Relaxed structures: Cd2Zn2S3Se

A uniaxial stress strained Cd2Zn2S3Se along [0001]. Positive strain is tensile. Indices refer to the conventional cell of the ordered crystal (R3m). The atoms and the rest of the lattice relaxed, so that the only stress is the imposed one.

Cd2Zn2S3Se (R3m), -1.5% uniaxial strain along [0001], relaxed in r2SCAN (VASP):
{"group": "R3m", "cell": {"a": 4.023, "c": 78.88}, "sites": [["Cd", "3a", 0, 0, 0.1268], ["Cd", "3a", 0, 0, 0.369], ["Cd", "3a", 0, 0, 0.7461], ["Cd", "3a", 0, 0, 0.8788], ["S", "3a", 0, 0, 0.224], ["S", "3a", 0, 0, 0.337], ["S", "3a", 0, 0, 0.5949], ["S", "3a", 0, 0, 0.7144], ["S", "3a", 0, 0, 0.8468], ["S", "3a", 0, 0, 0.9659], ["Se", "3a", 0, 0, 0.0938], ["Se", "3a", 0, 0, 0.4744], ["Zn", "3a", 0, 0, 0.2533], ["Zn", "3a", 0, 0, 0.5052], ["Zn", "3a", 0, 0, 0.6243], ["Zn", "3a", 0, 0, 0.9953]]}

Cd2Zn2S3Se (R3m), -1.5% uniaxial strain along [0001], relaxed in PBEsol (VASP):
{"group": "R3m", "cell": {"a": 3.997, "c": 78.288}, "sites": [["Cd", "3a", 0, 0, 0.1213], ["Cd", "3a", 0, 0, 0.2539], ["Cd", "3a", 0, 0, 0.6309], ["Cd", "3a", 0, 0, 0.8732], ["S", "3a", 0, 0, 0.0341], ["S", "3a", 0, 0, 0.1533], ["S", "3a", 0, 0, 0.2856], ["S", "3a", 0, 0, 0.4052], ["S", "3a", 0, 0, 0.6629], ["S", "3a", 0, 0, 0.7761], ["Se", "3a", 0, 0, 0.5256], ["Se", "3a", 0, 0, 0.9062], ["Zn", "3a", 0, 0, 0.0046], ["Zn", "3a", 0, 0, 0.3757], ["Zn", "3a", 0, 0, 0.4948], ["Zn", "3a", 0, 0, 0.7467]]}

Cd2Zn2S3Se (R3m), +1.5% uniaxial strain along [0001], relaxed in r2SCAN (VASP):
{"group": "R3m", "cell": {"a": 3.986, "c": 81.282}, "sites": [["Cd", "3a", 0, 0, 0.1265], ["Cd", "3a", 0, 0, 0.3687], ["Cd", "3a", 0, 0, 0.7459], ["Cd", "3a", 0, 0, 0.8784], ["S", "3a", 0, 0, 0.2243], ["S", "3a", 0, 0, 0.3374], ["S", "3a", 0, 0, 0.5952], ["S", "3a", 0, 0, 0.7148], ["S", "3a", 0, 0, 0.847], ["S", "3a", 0, 0, 0.9662], ["Se", "3a", 0, 0, 0.0941], ["Se", "3a", 0, 0, 0.4746], ["Zn", "3a", 0, 0, 0.253], ["Zn", "3a", 0, 0, 0.5048], ["Zn", "3a", 0, 0, 0.624], ["Zn", "3a", 0, 0, 0.9951]]}

Cd2Zn2S3Se (R3m), +1.5% uniaxial strain along [0001], relaxed in PBEsol (VASP):
{"group": "R3m", "cell": {"a": 3.959, "c": 80.672}, "sites": [["Cd", "3a", 0, 0, 0.1216], ["Cd", "3a", 0, 0, 0.2542], ["Cd", "3a", 0, 0, 0.6312], ["Cd", "3a", 0, 0, 0.8736], ["S", "3a", 0, 0, 0.0337], ["S", "3a", 0, 0, 0.153], ["S", "3a", 0, 0, 0.2853], ["S", "3a", 0, 0, 0.4048], ["S", "3a", 0, 0, 0.6626], ["S", "3a", 0, 0, 0.7758], ["Se", "3a", 0, 0, 0.5254], ["Se", "3a", 0, 0, 0.906], ["Zn", "3a", 0, 0, 0.0048], ["Zn", "3a", 0, 0, 0.3759], ["Zn", "3a", 0, 0, 0.4951], ["Zn", "3a", 0, 0, 0.747]]}

Cd2Zn2S3Se (R3m), +3% uniaxial strain along [0001], relaxed in r2SCAN (VASP):
{"group": "R3m", "cell": {"a": 3.969, "c": 82.484}, "sites": [["Cd", "3a", 0, 0, 0.1218], ["Cd", "3a", 0, 0, 0.2542], ["Cd", "3a", 0, 0, 0.6314], ["Cd", "3a", 0, 0, 0.8737], ["S", "3a", 0, 0, 0.0335], ["S", "3a", 0, 0, 0.1529], ["S", "3a", 0, 0, 0.2851], ["S", "3a", 0, 0, 0.4046], ["S", "3a", 0, 0, 0.6625], ["S", "3a", 0, 0, 0.7756], ["Se", "3a", 0, 0, 0.5254], ["Se", "3a", 0, 0, 0.9058], ["Zn", "3a", 0, 0, 0.005], ["Zn", "3a", 0, 0, 0.376], ["Zn", "3a", 0, 0, 0.4955], ["Zn", "3a", 0, 0, 0.7471]]}

Cd2Zn2S3Se (R3m), +3% uniaxial strain along [0001], relaxed in PBEsol (VASP):
{"group": "R3m", "cell": {"a": 3.942, "c": 81.864}, "sites": [["Cd", "3a", 0, 0, 0.1217], ["Cd", "3a", 0, 0, 0.2543], ["Cd", "3a", 0, 0, 0.6313], ["Cd", "3a", 0, 0, 0.8737], ["S", "3a", 0, 0, 0.0336], ["S", "3a", 0, 0, 0.1529], ["S", "3a", 0, 0, 0.2851], ["S", "3a", 0, 0, 0.4047], ["S", "3a", 0, 0, 0.6624], ["S", "3a", 0, 0, 0.7756], ["Se", "3a", 0, 0, 0.5253], ["Se", "3a", 0, 0, 0.9058], ["Zn", "3a", 0, 0, 0.0049], ["Zn", "3a", 0, 0, 0.376], ["Zn", "3a", 0, 0, 0.4953], ["Zn", "3a", 0, 0, 0.7471]]}

Cd2Zn2S3Se (R3m), +3% uniaxial strain along [0001], other dimensions held, relaxed in r2SCAN (VASP):
{"group": "R3m", "cell": {"a": 4.005, "c": 82.484}, "sites": [["Cd", "3a", 0, 0, 0.1217], ["Cd", "3a", 0, 0, 0.2541], ["Cd", "3a", 0, 0, 0.6312], ["Cd", "3a", 0, 0, 0.8736], ["S", "3a", 0, 0, 0.0336], ["S", "3a", 0, 0, 0.153], ["S", "3a", 0, 0, 0.2851], ["S", "3a", 0, 0, 0.4047], ["S", "3a", 0, 0, 0.6624], ["S", "3a", 0, 0, 0.7757], ["Se", "3a", 0, 0, 0.5255], ["Se", "3a", 0, 0, 0.9059], ["Zn", "3a", 0, 0, 0.0049], ["Zn", "3a", 0, 0, 0.376], ["Zn", "3a", 0, 0, 0.4955], ["Zn", "3a", 0, 0, 0.7471]]}

Cd2Zn2S3Se (R3m), +3% uniaxial strain along [0001], other dimensions held, relaxed in PBEsol (VASP):
{"group": "R3m", "cell": {"a": 3.978, "c": 81.864}, "sites": [["Cd", "3a", 0, 0, 0.1217], ["Cd", "3a", 0, 0, 0.2542], ["Cd", "3a", 0, 0, 0.6312], ["Cd", "3a", 0, 0, 0.8736], ["S", "3a", 0, 0, 0.0336], ["S", "3a", 0, 0, 0.1529], ["S", "3a", 0, 0, 0.2852], ["S", "3a", 0, 0, 0.4048], ["S", "3a", 0, 0, 0.6624], ["S", "3a", 0, 0, 0.7758], ["Se", "3a", 0, 0, 0.5255], ["Se", "3a", 0, 0, 0.9059], ["Zn", "3a", 0, 0, 0.0049], ["Zn", "3a", 0, 0, 0.376], ["Zn", "3a", 0, 0, 0.4953], ["Zn", "3a", 0, 0, 0.7471]]}
